Relaxed structures: InAlB4N6

In InAlB4N6, one In atom in 4 was replaced by Si, Ga or Hg. All runs used one cell of 48 atoms, in which the atoms and the lattice relaxed.

InAlB4N6 (P3m1), relaxed in r2SCAN:
{"group": "P3m1", "cell": {"a": 2.803, "c": 14.197}, "sites": [["Al", "1c", "2/3", "1/3", 0.8203], ["B", "1a", 0, 0, 0.357], ["B", "1a", 0, 0, 0.6503], ["B", "1a", 0, 0, 0.9804], ["B", "1c", "2/3", "1/3", 0.5035], ["In", "1c", "2/3", "1/3", 0.1685], ["N", "1a", 0, 0, 0.2528], ["N", "1a", 0, 0, 0.5422], ["N", "1a", 0, 0, 0.8739], ["N", "1c", "2/3", "1/3", 0.0168], ["N", "1c", "2/3", "1/3", 0.3957], ["N", "1c", "2/3", "1/3", 0.6887]]}

InAlB4N6 (P3m1), relaxed in PBEsol:
{"group": "P3m1", "cell": {"a": 2.791, "c": 14.221}, "sites": [["Al", "1c", "2/3", "1/3", 0.8198], ["B", "1a", 0, 0, 0.3576], ["B", "1a", 0, 0, 0.6501], ["B", "1a", 0, 0, 0.981], ["B", "1c", "2/3", "1/3", 0.5037], ["In", "1c", "2/3", "1/3", 0.1682], ["N", "1a", 0, 0, 0.2535], ["N", "1a", 0, 0, 0.5418], ["N", "1a", 0, 0, 0.8745], ["N", "1c", "2/3", "1/3", 0.0165], ["N", "1c", "2/3", "1/3", 0.3957], ["N", "1c", "2/3", "1/3", 0.6876]]}

Si substituting for In in InAlB4N6 (P3m1), 1 in 4, spin-polarized, relaxed in r2SCAN:
{"group": "P3m1", "cell": {"a": 5.526, "c": 14.339}, "sites": [["Al", "1a", 0, 0, 0.8189], ["Al", "3d", 0.0002, 0.5001, 0.8185], ["B", "1a", 0, 0, 0.5048], ["B", "1c", "2/3", "1/3", 0.3542], ["B", "1c", "2/3", "1/3", 0.6499], ["B", "1c", "2/3", "1/3", 0.9787], ["B", "3d", 0.1611, 0.3223, 0.9782], ["B", "3d", 0.1665, 0.3331, 0.6501], ["B", "3d", 0.1712, 0.3424, 0.3606], ["B", "3d", 0.5004, 0.0008, 0.5044], ["In", "3d", 0.0014, 0.5007, 0.162], ["N", "1a", 0, 0, 0.0098], ["N", "1a", 0, 0, 0.3972], ["N", "1a", 0, 0, 0.6872], ["N", "1c", "2/3", "1/3", 0.2502], ["N", "1c", "2/3", "1/3", 0.5415], ["N", "1c", "2/3", "1/3", 0.8724], ["N", "3d", 0.0023, 0.5011, 0.3963], ["N", "3d", 0.1637, 0.3273, 0.2554], ["N", "3d", 0.1666, 0.3332, 0.542], ["N", "3d", 0.1672, 0.3344, 0.8712], ["N", "3d", 0.5003, 0.0005, 0.6871], ["N", "3d", 0.5008, 0.0016, 0.0135], ["Si", "1a", 0, 0, 0.2171]]}

Si substituting for In in InAlB4N6 (P3m1), 1 in 4, spin-polarized, relaxed in PBEsol:
{"group": "P3m1", "cell": {"a": 5.509, "c": 14.347}, "sites": [["Al", "1a", 0, 0, 0.8186], ["Al", "3d", 0.0002, 0.5001, 0.818], ["B", "1a", 0, 0, 0.5048], ["B", "1c", "2/3", "1/3", 0.3548], ["B", "1c", "2/3", "1/3", 0.6496], ["B", "1c", "2/3", "1/3", 0.9794], ["B", "3d", 0.1619, 0.3237, 0.9792], ["B", "3d", 0.1665, 0.3331, 0.6498], ["B", "3d", 0.1707, 0.3414, 0.3608], ["B", "3d", 0.5004, 0.0008, 0.5043], ["In", "3d", 0.001, 0.5005, 0.162], ["N", "1a", 0, 0, 0.0105], ["N", "1a", 0, 0, 0.3969], ["N", "1a", 0, 0, 0.6864], ["N", "1c", "2/3", "1/3", 0.2509], ["N", "1c", "2/3", "1/3", 0.5411], ["N", "1c", "2/3", "1/3", 0.8731], ["N", "3d", 0.0019, 0.5009, 0.3963], ["N", "3d", 0.1638, 0.3277, 0.2557], ["N", "3d", 0.1666, 0.3332, 0.5415], ["N", "3d", 0.1672, 0.3344, 0.8722], ["N", "3d", 0.5002, 0.0005, 0.6861], ["N", "3d", 0.5006, 0.0012, 0.0136], ["Si", "1a", 0, 0, 0.2151]]}

Ga substituting for In in InAlB4N6 (P3m1), 1 in 4, relaxed in r2SCAN:
{"group": "P3m1", "cell": {"a": 5.581, "c": 14.109}, "sites": [["Al", "1a", 0, 0, 0.8208], ["Al", "3d", 0.001, 0.5005, 0.8215], ["B", "1a", 0, 0, 0.5025], ["B", "1c", "2/3", "1/3", 0.3546], ["B", "1c", "2/3", "1/3", 0.6502], ["B", "1c", "2/3", "1/3", 0.9804], ["B", "3d", 0.0005, 0.5003, 0.5024], ["B", "3d", 0.1659, 0.3318, 0.9834], ["B", "3d", 0.1668, 0.3336, 0.6502], ["B", "3d", 0.1672, 0.3344, 0.3551], ["Ga", "1a", 0, 0, 0.1869], ["In", "3d", 0.5003, 0.0006, 0.1654], ["N", "1a", 0, 0, 0.0272], ["N", "1a", 0, 0, 0.3938], ["N", "1a", 0, 0, 0.6884], ["N", "1c", "2/3", "1/3", 0.2507], ["N", "1c", "2/3", "1/3", 0.5411], ["N", "1c", "2/3", "1/3", 0.8738], ["N", "3d", 0.0005, 0.5002, 0.6887], ["N", "3d", 0.0013, 0.5007, 0.3936], ["N", "3d", 0.1638, 0.3275, 0.2492], ["N", "3d", 0.1656, 0.3313, 0.8758], ["N", "3d", 0.1667, 0.3334, 0.5412], ["N", "3d", 0.5001, 0.0002, 0.0168]]}

Ga substituting for In in InAlB4N6 (P3m1), 1 in 4, relaxed in PBEsol:
{"group": "P3m1", "cell": {"a": 5.561, "c": 14.122}, "sites": [["Al", "1a", 0, 0, 0.8204], ["Al", "3d", 0.0011, 0.5006, 0.821], ["B", "1a", 0, 0, 0.5025], ["B", "1c", "2/3", "1/3", 0.3552], ["B", "1c", "2/3", "1/3", 0.65], ["B", "1c", "2/3", "1/3", 0.9813], ["B", "3d", 0.0005, 0.5003, 0.5024], ["B", "3d", 0.1658, 0.3317, 0.9842], ["B", "3d", 0.1668, 0.3336, 0.6499], ["B", "3d", 0.1671, 0.3341, 0.3554], ["Ga", "1a", 0, 0, 0.1853], ["In", "3d", 0.5003, 0.0006, 0.1654], ["N", "1a", 0, 0, 0.0271], ["N", "1a", 0, 0, 0.3937], ["N", "1a", 0, 0, 0.6874], ["N", "1c", "2/3", "1/3", 0.2513], ["N", "1c", "2/3", "1/3", 0.5407], ["N", "1c", "2/3", "1/3", 0.8746], ["N", "3d", 0.0005, 0.5002, 0.6877], ["N", "3d", 0.0012, 0.5006, 0.3935], ["N", "3d", 0.1635, 0.327, 0.2496], ["N", "3d", 0.1656, 0.3312, 0.8766], ["N", "3d", 0.1667, 0.3334, 0.5408], ["N", "3d", 0.5001, 0.0003, 0.0169]]}

Hg substituting for In in InAlB4N6 (P3m1), 1 in 4, relaxed in r2SCAN:
{"group": "P3m1", "cell": {"a": 5.561, "c": 14.336}, "sites": [["Al", "1a", 0, 0, 0.8193], ["Al", "3d", 0.5003, 0.0006, 0.8191], ["B", "1a", 0, 0, 0.5054], ["B", "1c", "2/3", "1/3", 0.3589], ["B", "1c", "2/3", "1/3", 0.6507], ["B", "1c", "2/3", "1/3", 0.9797], ["B", "3d", 0.1662, 0.3325, 0.3596], ["B", "3d", 0.1665, 0.333, 0.9779], ["B", "3d", 0.1666, 0.3332, 0.6507], ["B", "3d", 0.5004, 0.0008, 0.5051], ["Hg", "1a", 0, 0, 0.1557], ["In", "3d", 0.0009, 0.5005, 0.1682], ["N", "1a", 0, 0, 0.0094], ["N", "1a", 0, 0, 0.3982], ["N", "1a", 0, 0, 0.6885], ["N", "1c", "2/3", "1/3", 0.2545], ["N", "1c", "2/3", "1/3", 0.5433], ["N", "1c", "2/3", "1/3", 0.8734], ["N", "3d", 0.0003, 0.5002, 0.0152], ["N", "3d", 0.1664, 0.3328, 0.2569], ["N", "3d", 0.1666, 0.3332, 0.5432], ["N", "3d", 0.1672, 0.3344, 0.8721], ["N", "3d", 0.5001, 0.0003, 0.6884], ["N", "3d", 0.5005, 0.0011, 0.3979]]}

Hg substituting for In in InAlB4N6 (P3m1), 1 in 4, relaxed in PBEsol:
{"group": "P3m1", "cell": {"a": 5.54, "c": 14.352}, "sites": [["Al", "1a", 0, 0, 0.8189], ["Al", "3d", 0.5003, 0.0005, 0.8187], ["B", "1a", 0, 0, 0.5055], ["B", "1c", "2/3", "1/3", 0.3594], ["B", "1c", "2/3", "1/3", 0.6504], ["B", "1c", "2/3", "1/3", 0.9804], ["B", "3d", 0.1662, 0.3325, 0.36], ["B", "3d", 0.1666, 0.3331, 0.9788], ["B", "3d", 0.1666, 0.3333, 0.6505], ["B", "3d", 0.5003, 0.0007, 0.5052], ["Hg", "1a", 0, 0, 0.1562], ["In", "3d", 0.0007, 0.5004, 0.1677], ["N", "1a", 0, 0, 0.01], ["N", "1a", 0, 0, 0.3981], ["N", "1a", 0, 0, 0.6875], ["N", "1c", "2/3", "1/3", 0.2551], ["N", "1c", "2/3", "1/3", 0.5429], ["N", "1c", "2/3", "1/3", 0.874], ["N", "3d", 0.0004, 0.5002, 0.0151], ["N", "3d", 0.1663, 0.3327, 0.2572], ["N", "3d", 0.1666, 0.3332, 0.5428], ["N", "3d", 0.1672, 0.3343, 0.8729], ["N", "3d", 0.5001, 0.0003, 0.6874], ["N", "3d", 0.5005, 0.001, 0.3978]]}
